Crystal record: Hf3VCN3 (Pmmm)

Hf3VCN3 was modelled from Hf3TiCN3 (Pmmm; itself made from HfN by substitution) by replacing Ti by V.

How was it computed?
The geometry is from PBEsol (VASP, 520 eV cutoff) under symmetry constraints. Single-point runs followed with SCAN+rVV10 (VASP). Values from r2SCAN (VASP) follow a separate relaxation.

Computing times, on virtual CPUs of a shared Intel Xeon server
Method | k-points | One run
PBEsol (VASP) | 11×8×6 | not given
r2SCAN (VASP) | 11×8×6 | not given
SCAN+rVV10 (VASP) | 11×8×6 | not given
PBEsol+DMFT (w2dynamics) | 12×8×6 | 6 min on 8 CPUs
One run is the wall time to compute the 8-atom cell from scratch, at fixed geometry with those k-points, plus any analysis of its bands, orbitals and charges, which differs between methods. DMFT's k-points and times are for primitive cells, which can have fewer atoms, and one run covers its bands and all the iterations of its loop.

The formation energy's elemental references include diamond-cubic C. SCAN+rVV10 is the meta-GGA SCAN with nonlocal correlation for dispersion forces. The density of states is a broadened average over interpolated bands, and can be 20% or more from the value at the Fermi level itself. Bulk Hf3VCN3 was computed with parallel spins. At its relaxed geometry under PBEsol, one antiparallel start ends within 15 meV per magnetic atom, so the true order is left open.

Where are the atoms?
The crystal is orthorhombic, Pmmm (No. 47), with a = 3.150 Å, b = 4.471 Å, c = 6.264 Å. Its sites are C 1d (1/2, 0, 1/2); N 2r (0, 1/2, 0.243), 1b (1/2, 0, 0); V 1f (1/2, 1/2, 0); Hf 2q (0, 0, 0.244), 1h (1/2, 1/2, 1/2).

What does the calculation predict?
Formation energy (eV/atom): PBEsol gives −1.520
Spin moment per atom (μB): PBEsol gives 0.19, r2SCAN gives 0.29, SCAN+rVV10 gives 0.28
Volume per atom (Å³): PBEsol gives 11.03
Bulk modulus (GPa): PBEsol gives 296
Density of states at E_F (states/eV per atom): PBEsol gives 0.40, r2SCAN gives 0.23, SCAN+rVV10 gives 0.25
Shear modulus (GPa): PBEsol gives 177
Debye temperature from elasticity (K): PBEsol gives 570

It has no band gap in PBEsol, and the states at the Fermi level are mainly V d and Hf d. With 14×10×7 k-points in place of 11×8×6, PBEsol converged to another spin state. The hybrid HSE06 in the program VASP has no result, as it failed a test of convergence. Dynamical mean-field theory (PBEsol+DMFT in w2dynamics; U = 5.8 eV and J = 0.64 eV on V d; a static U of 6 eV on N p) describes the paramagnet at 600 K. Such results depend on U and J, and some true Mott insulators stay metals. The paramagnet is a bad metal, in which d electrons of V scatter too strongly to form quasiparticles, so it has no mass enhancement. It has unscreened d moments of up to 2.3 μB.

What is known of its stability?
At 0 K, PBEsol finds no imaginary vibration at the zone centre.